Lu3ZrP4 (Pm-3m)

This crystal was derived from ScS (Fm-3m) by replacing 75% of the Sc by Lu in an ordered pattern, then replacing Sc by Zr, then replacing S by P.

We optimised the atoms and lattice with plane-wave r2SCAN in our DFT code, keeping the symmetry. For comparison we relaxed it with PBE (VASP), the machine-learned potential PET-OMAD-S and PBEsol (our DFT code).

Computing times, on virtual CPUs of a shared Intel Xeon (Granite Rapids) server
Method | k-points | One run
r2SCAN (our DFT code) | 7×7×7 | 70 s on 1 CPU
r2SCAN (VASP) | 7×7×7 | not given
PBE (VASP) | 7×7×7 | not given
PBEsol (our DFT code) | 7×7×7 | 16 s on 1 CPU
PET-OMAD-S | n/a | under 1 s on 1 CPU
One run is the wall time to compute the 8-atom cell from scratch, at fixed geometry with those k-points, plus any analysis of its bands, orbitals and charges, which differs between methods.

The density of states is a broadened average over interpolated bands, and can be 20% or more from the value at the Fermi level itself. In a related crystal, the density of states at E_F still moved on a denser k-mesh. The formation energy's elemental references include orthorhombic P.

Method | Formation energy (eV/atom) | Volume per atom (Å³) | Bulk modulus (GPa) | Density of states at E_F (states/eV per atom)
r2SCAN | −1.743 | 20.17 | n/a | 0.17
PBE | −1.523 | 20.27 | n/a | 0.19
PET-OMAD-S | −1.403 | 19.42 | 88 | n/a
PBEsol | −1.580 | 19.45 | n/a | 0.19

It has no band gap in r2SCAN, and the states at the Fermi level are mainly Lu d and Zr d.

At 0 K, PET-OMAD-S finds no imaginary vibration in a supercell of 64 atoms.

data_Lu3ZrP4
_symmetry_space_group_name_H-M 'Pm-3m'
_symmetry_Int_Tables_number 221
_cell_length_a 5.444
_cell_length_b 5.444
_cell_length_c 5.444
_cell_angle_alpha 90
_cell_angle_beta 90
_cell_angle_gamma 90
loop_
_atom_site_label
_atom_site_fract_x
_atom_site_fract_y
_atom_site_fract_z
P1 0 0.5 0.5
P2 0 0 0
Lu1 0 0 0.5
Zr1 0.5 0.5 0.5